Relaxed structures: C2H5Cl

Hydrostatic pressure was applied to C2H5Cl. The atoms and the lattice relaxed at each pressure.

C2H5Cl (P21/c), relaxed in r2SCAN+D3(BJ) (our DFT code):
{"group": "P2_1/c", "cell": {"a": 5.241, "b": 9.599, "c": 7.698, "beta": 122.79}, "sites": [["C", "4e", 0.0099, 0.7432, 0.1633], ["C", "4e", 0.1967, 0.6338, 0.7887], ["Cl", "4e", 0.4035, 0.5597, 0.6827], ["H", "4e", 0.0577, 0.5494, 0.7877], ["H", "4e", 0.1059, 0.2007, 0.2658], ["H", "4e", 0.1522, 0.6616, 0.1605], ["H", "4e", 0.1609, 0.2261, 0.9944], ["H", "4e", 0.3689, 0.6616, 0.947]]}

C2H5Cl (P21/c), relaxed in rVV10 (our DFT code):
{"group": "P2_1/c", "cell": {"a": 5.21, "b": 9.539, "c": 7.663, "beta": 122.47}, "sites": [["C", "4e", 0.0093, 0.7427, 0.1623], ["C", "4e", 0.1962, 0.6328, 0.7891], ["Cl", "4e", 0.4091, 0.5565, 0.6833], ["H", "4e", 0.0551, 0.5475, 0.7877], ["H", "4e", 0.1114, 0.2, 0.2678], ["H", "4e", 0.154, 0.6597, 0.1609], ["H", "4e", 0.1606, 0.2264, 0.9971], ["H", "4e", 0.369, 0.6609, 0.9488]]}

C2H5Cl (P21/c), relaxed in LDA (GPAW):
{"group": "P2_1/c", "cell": {"a": 4.952, "b": 9.097, "c": 7.218, "beta": 122.49}, "sites": [["C", "4e", 0.0032, 0.738, 0.1612], ["C", "4e", 0.1969, 0.6329, 0.7917], ["Cl", "4e", 0.4058, 0.5532, 0.6756], ["H", "4e", 0.0474, 0.5442, 0.7939], ["H", "4e", 0.1154, 0.1905, 0.2594], ["H", "4e", 0.1547, 0.6518, 0.1547], ["H", "4e", 0.1839, 0.2299, 0.0075], ["H", "4e", 0.3834, 0.6623, 0.9617]]}

C2H5Cl (P21/c), relaxed in r2SCAN+D4 (our DFT code):
{"group": "P2_1/c", "cell": {"a": 5.266, "b": 9.639, "c": 7.741, "beta": 122.76}, "sites": [["C", "4e", 0.0114, 0.7437, 0.1637], ["C", "4e", 0.1974, 0.6338, 0.7883], ["Cl", "4e", 0.4032, 0.5602, 0.6828], ["H", "4e", 0.0593, 0.5497, 0.7875], ["H", "4e", 0.1039, 0.2014, 0.2657], ["H", "4e", 0.1528, 0.6624, 0.1609], ["H", "4e", 0.1587, 0.2257, 0.993], ["H", "4e", 0.3687, 0.6615, 0.9457]]}

C2H5Cl (P21/c), relaxed in HSE06+D3(BJ) (our DFT code):
{"group": "P2_1/c", "cell": {"a": 5.32, "b": 9.621, "c": 7.905, "beta": 122.25}, "sites": [["C", "4e", 0.0165, 0.7441, 0.1649], ["C", "4e", 0.1989, 0.6338, 0.7869], ["Cl", "4e", 0.4054, 0.5602, 0.688], ["H", "4e", 0.0613, 0.55, 0.7862], ["H", "4e", 0.1032, 0.2026, 0.2692], ["H", "4e", 0.1457, 0.2254, 0.9885], ["H", "4e", 0.1567, 0.6619, 0.164], ["H", "4e", 0.3629, 0.6623, 0.9405]]}

C2H5Cl (P21/c), at 1 GPa, relaxed in r2SCAN+D3(BJ) (our DFT code):
{"group": "P2_1/c", "cell": {"a": 5.104, "b": 9.365, "c": 7.416, "beta": 122.89}, "sites": [["C", "4e", 0.0053, 0.7418, 0.1636], ["C", "4e", 0.2008, 0.6332, 0.7943], ["Cl", "4e", 0.4074, 0.5572, 0.6807], ["H", "4e", 0.0612, 0.5468, 0.7968], ["H", "4e", 0.1082, 0.1972, 0.2599], ["H", "4e", 0.1481, 0.6587, 0.1561], ["H", "4e", 0.1744, 0.2253, 0.9983], ["H", "4e", 0.3807, 0.6629, 0.9574]]}

C2H5Cl (P21/c), at 1 GPa, relaxed in rVV10 (our DFT code):
{"group": "P2_1/c", "cell": {"a": 5.097, "b": 9.334, "c": 7.42, "beta": 122.49}, "sites": [["C", "4e", 0.0042, 0.7409, 0.1624], ["C", "4e", 0.1997, 0.6335, 0.7945], ["Cl", "4e", 0.4112, 0.5549, 0.6815], ["H", "4e", 0.0593, 0.5463, 0.7975], ["H", "4e", 0.1144, 0.1963, 0.2629], ["H", "4e", 0.1481, 0.6563, 0.1559], ["H", "4e", 0.173, 0.2257, 0.0003], ["H", "4e", 0.3793, 0.6639, 0.9576]]}

C2H5Cl (P21/c), at 1 GPa, relaxed in LDA (GPAW):
{"group": "P2_1/c", "cell": {"a": 4.875, "b": 8.969, "c": 7.061, "beta": 122.33}, "sites": [["C", "4e", 0.0014, 0.2355, 0.3378], ["C", "4e", 0.1956, 0.6341, 0.7953], ["Cl", "4e", 0.4049, 0.5524, 0.675], ["H", "4e", 0.045, 0.5445, 0.7997], ["H", "4e", 0.1196, 0.1866, 0.2555], ["H", "4e", 0.1514, 0.6485, 0.1535], ["H", "4e", 0.1924, 0.2315, 0.0091], ["H", "4e", 0.386, 0.6645, 0.9679]]}

C2H5Cl (P21/c), at 1 GPa, relaxed in r2SCAN+D4 (our DFT code):
{"group": "P2_1/c", "cell": {"a": 5.118, "b": 9.39, "c": 7.445, "beta": 122.85}, "sites": [["C", "4e", 0.0064, 0.7422, 0.1642], ["C", "4e", 0.2013, 0.6332, 0.7942], ["Cl", "4e", 0.4073, 0.5574, 0.6809], ["H", "4e", 0.0622, 0.5469, 0.7968], ["H", "4e", 0.1069, 0.1978, 0.2596], ["H", "4e", 0.1487, 0.6592, 0.1568], ["H", "4e", 0.1726, 0.2251, 0.9971], ["H", "4e", 0.3807, 0.6627, 0.9567]]}

C2H5Cl (P21/c), at 1 GPa, relaxed in HSE06+D3(BJ) (our DFT code):
{"group": "P2_1/c", "cell": {"a": 5.137, "b": 9.35, "c": 7.536, "beta": 122.41}, "sites": [["C", "4e", 0.0094, 0.7416, 0.1651], ["C", "4e", 0.2016, 0.6334, 0.7926], ["Cl", "4e", 0.4076, 0.5576, 0.6839], ["H", "4e", 0.062, 0.5474, 0.7954], ["H", "4e", 0.1082, 0.1982, 0.2619], ["H", "4e", 0.1516, 0.6576, 0.1599], ["H", "4e", 0.1641, 0.226, 0.9943], ["H", "4e", 0.3759, 0.6634, 0.9527]]}

C2H5Cl (P21/c), at 2 GPa, relaxed in r2SCAN+D3(BJ) (our DFT code):
{"group": "P2_1/c", "cell": {"a": 5.019, "b": 9.21, "c": 7.247, "beta": 122.87}, "sites": [["C", "4e", 0.0009, 0.741, 0.164], ["C", "4e", 0.202, 0.6329, 0.7979], ["Cl", "4e", 0.4098, 0.5562, 0.68], ["H", "4e", 0.0624, 0.5447, 0.8023], ["H", "4e", 0.1114, 0.195, 0.2561], ["H", "4e", 0.1435, 0.6568, 0.1531], ["H", "4e", 0.184, 0.2246, 0.0002], ["H", "4e", 0.3859, 0.6638, 0.9639]]}

C2H5Cl (P21/c), at 2 GPa, relaxed in rVV10 (our DFT code):
{"group": "P2_1/c", "cell": {"a": 5.015, "b": 9.209, "c": 7.267, "beta": 122.5}, "sites": [["C", "4e", 0.0004, 0.7399, 0.1632], ["C", "4e", 0.2004, 0.6333, 0.7978], ["Cl", "4e", 0.4123, 0.5539, 0.6804], ["H", "4e", 0.0592, 0.5449, 0.8024], ["H", "4e", 0.1167, 0.194, 0.2586], ["H", "4e", 0.1451, 0.6546, 0.1541], ["H", "4e", 0.1822, 0.2256, 0.0018], ["H", "4e", 0.3843, 0.6645, 0.9636]]}

C2H5Cl (P21/c), at 2 GPa, relaxed in LDA (GPAW):
{"group": "P2_1/c", "cell": {"a": 4.821, "b": 8.891, "c": 6.949, "beta": 122.46}, "sites": [["C", "4e", 0.0048, 0.2365, 0.3381], ["C", "4e", 0.1983, 0.6331, 0.7982], ["Cl", "4e", 0.4085, 0.5515, 0.6751], ["H", "4e", 0.0488, 0.5421, 0.8047], ["H", "4e", 0.1199, 0.1864, 0.2522], ["H", "4e", 0.1463, 0.6492, 0.1489], ["H", "4e", 0.2014, 0.2286, 0.0105], ["H", "4e", 0.3921, 0.6648, 0.9731]]}

C2H5Cl (P21/c), at 2 GPa, relaxed in r2SCAN+D4 (our DFT code):
{"group": "P2_1/c", "cell": {"a": 5.027, "b": 9.241, "c": 7.271, "beta": 122.88}, "sites": [["C", "4e", 0.0021, 0.7414, 0.1646], ["C", "4e", 0.2023, 0.6327, 0.7977], ["Cl", "4e", 0.4093, 0.5561, 0.6799], ["H", "4e", 0.0625, 0.5449, 0.8021], ["H", "4e", 0.1101, 0.1956, 0.2557], ["H", "4e", 0.145, 0.6574, 0.1543], ["H", "4e", 0.1825, 0.2247, 0.9994], ["H", "4e", 0.3862, 0.6632, 0.9634]]}

C2H5Cl (P21/c), at 2 GPa, relaxed in HSE06+D3(BJ) (our DFT code):
{"group": "P2_1/c", "cell": {"a": 5.029, "b": 9.199, "c": 7.334, "beta": 122.42}, "sites": [["C", "4e", 0.0045, 0.7409, 0.1653], ["C", "4e", 0.2029, 0.6329, 0.7963], ["Cl", "4e", 0.4093, 0.5559, 0.682], ["H", "4e", 0.0624, 0.5455, 0.8014], ["H", "4e", 0.111, 0.1957, 0.2574], ["H", "4e", 0.1476, 0.6561, 0.1563], ["H", "4e", 0.1759, 0.2252, 0.997], ["H", "4e", 0.383, 0.6641, 0.9598]]}

C2H5Cl (P21/c), at 3 GPa, relaxed in r2SCAN+D3(BJ) (our DFT code):
{"group": "P2_1/c", "cell": {"a": 4.952, "b": 9.113, "c": 7.123, "beta": 122.97}, "sites": [["C", "4e", 0.0018, 0.2401, 0.3357], ["C", "4e", 0.202, 0.6326, 0.8001], ["Cl", "4e", 0.4098, 0.5549, 0.6788], ["H", "4e", 0.0608, 0.5437, 0.8052], ["H", "4e", 0.1132, 0.1931, 0.2534], ["H", "4e", 0.1425, 0.6554, 0.1522], ["H", "4e", 0.1909, 0.2252, 0.0025], ["H", "4e", 0.3896, 0.6637, 0.9688]]}

C2H5Cl (P21/c), at 3 GPa, relaxed in rVV10 (our DFT code):
{"group": "P2_1/c", "cell": {"a": 4.958, "b": 9.113, "c": 7.148, "beta": 122.56}, "sites": [["C", "4e", 0.0025, 0.2388, 0.3367], ["C", "4e", 0.2002, 0.6333, 0.7998], ["Cl", "4e", 0.4125, 0.5533, 0.6793], ["H", "4e", 0.0579, 0.544, 0.805], ["H", "4e", 0.1192, 0.1921, 0.2563], ["H", "4e", 0.1434, 0.6529, 0.1532], ["H", "4e", 0.1884, 0.2263, 0.004], ["H", "4e", 0.3871, 0.6648, 0.9682]]}

C2H5Cl (P21/c), at 3 GPa, relaxed in LDA (GPAW):
{"group": "P2_1/c", "cell": {"a": 4.778, "b": 8.823, "c": 6.855, "beta": 122.58}, "sites": [["C", "4e", 0.0069, 0.2355, 0.3373], ["C", "4e", 0.1975, 0.633, 0.8], ["Cl", "4e", 0.408, 0.5513, 0.6741], ["H", "4e", 0.0466, 0.5414, 0.8063], ["H", "4e", 0.1217, 0.1849, 0.2496], ["H", "4e", 0.146, 0.6477, 0.1496], ["H", "4e", 0.2063, 0.2298, 0.0122], ["H", "4e", 0.3939, 0.6645, 0.9774]]}

C2H5Cl (P21/c), at 3 GPa, relaxed in r2SCAN+D4 (our DFT code):
{"group": "P2_1/c", "cell": {"a": 4.961, "b": 9.134, "c": 7.143, "beta": 122.96}, "sites": [["C", "4e", 0.0011, 0.2404, 0.3354], ["C", "4e", 0.2021, 0.6324, 0.7999], ["Cl", "4e", 0.4099, 0.5551, 0.6789], ["H", "4e", 0.061, 0.5437, 0.8047], ["H", "4e", 0.1125, 0.1936, 0.2533], ["H", "4e", 0.1433, 0.6558, 0.153], ["H", "4e", 0.1896, 0.2251, 0.0018], ["H", "4e", 0.3894, 0.6633, 0.9683]]}

C2H5Cl (P21/c), at 3 GPa, relaxed in HSE06+D3(BJ) (our DFT code):
{"group": "P2_1/c", "cell": {"a": 4.953, "b": 9.093, "c": 7.191, "beta": 122.53}, "sites": [["C", "4e", 0.0014, 0.7398, 0.1655], ["C", "4e", 0.2027, 0.6325, 0.7985], ["Cl", "4e", 0.41, 0.5549, 0.6806], ["H", "4e", 0.0603, 0.5442, 0.8039], ["H", "4e", 0.1133, 0.1936, 0.2544], ["H", "4e", 0.1464, 0.6545, 0.1553], ["H", "4e", 0.1838, 0.226, 0.9996], ["H", "4e", 0.3868, 0.6638, 0.9651]]}
